Relaxed structures: CdSe

The crystal structure of CdSe was changed from wurtzite to rocksalt, P3m1 or Pmmn. The composition was held, and the atoms and the lattice relaxed within each structure's symmetry.

CdSe (P-6m2), unstable to distortion according to a learned potential, relaxed in PBE+D3(BJ) (VASP):
{"group": "P-6m2", "cell": {"a": 3.917, "c": 3.521}, "sites": [["Cd", "1b", 0, 0, 0.5], ["Se", "1e", "2/3", "1/3", 0]]}
